Relaxed structures: In3Ga3As4Sb2

In In3Ga3As4Sb2, every As atom was replaced by N or P. Each began in the structure of In3Ga3As4Sb2, and the atoms and the lattice relaxed within its symmetry.

In3Ga3P4Sb2 (P3m1), held on the lattice of In3Ga3As4Sb2, relaxed in PBEsol (Quantum ESPRESSO) (doubtful):
{"group": "P3m1", "cell": {"a": 4.258, "c": 20.937}, "sites": [["Ga", "1a", 0, 0, 0.5163], ["Ga", "1c", "2/3", "1/3", 0.3398], ["Ga", "1c", "2/3", "1/3", 0.8296], ["In", "1a", 0, 0, 0.9867], ["In", "1b", "1/3", "2/3", 0.151], ["In", "1b", "1/3", "2/3", 0.674], ["P", "1a", 0, 0, 0.8628], ["P", "1b", "1/3", "2/3", 0.0285], ["P", "1b", "1/3", "2/3", 0.5493], ["P", "1c", "2/3", "1/3", 0.7148], ["Sb", "1a", 0, 0, 0.386], ["Sb", "1c", "2/3", "1/3", 0.2113]]}
